Relaxed structures: AuAlCl4

In AuAlCl4, every Al atom was replaced by Sc, Ga or Tl. Each began in the structure of AuAlCl4, and the atoms and the lattice relaxed within its symmetry.

AuTlCl4 (C2/m), unstable to distortion according to a learned potential, relaxed in PBE+D3(BJ) (VASP):
{"group": "C2/m", "cell": {"a": 11.66, "b": 3.917, "c": 7.069, "beta": 98.31}, "sites": [["Au", "2d", 0, 0.5, 0.5], ["Cl", "4i", 0.1101, 0, 0.352], ["Cl", "4i", 0.1356, 0.5, 0.9012], ["Tl", "2a", 0, 0, 0]]}
